Relaxed structures: Si

Biaxial strain was applied to pure Si in the (11-20) plane. Positive strain is tensile. The atoms and the rest of the lattice relaxed, so that the only stress is the imposed one.

Si (P63/mmc), +1% biaxial strain in the (11-20) plane, relaxed in PBEsol (GPAW):
{"group": "Cmcm", "cell": {"a": 3.819, "b": 6.714, "c": 12.731}, "sites": [["Si", "8f", 0, 0, 0.093], ["Si", "8f", 0, 0.3319, 0.1561]]}

Si (P63/mmc), +2% biaxial strain in the (11-20) plane, relaxed in PBEsol (GPAW):
{"group": "Cmcm", "cell": {"a": 3.802, "b": 6.781, "c": 12.857}, "sites": [["Si", "8f", 0, 0.0001, 0.0928], ["Si", "8f", 0, 0.3308, 0.1563]]}

Si (P63/mmc), +3% biaxial strain in the (11-20) plane, relaxed in PBEsol (GPAW):
{"group": "Cmcm", "cell": {"a": 3.786, "b": 6.847, "c": 12.983}, "sites": [["Si", "8f", 0, 0.0002, 0.0927], ["Si", "8f", 0, 0.3298, 0.1565]]}

Si (P63/mmc), +3% biaxial strain in the (11-20) plane, other dimensions held, relaxed in PBEsol (GPAW):
{"group": "Cmcm", "cell": {"a": 3.838, "b": 6.847, "c": 12.983}, "sites": [["Si", "8f", 0, 0.0001, 0.0929], ["Si", "8f", 0, 0.3309, 0.1563]]}
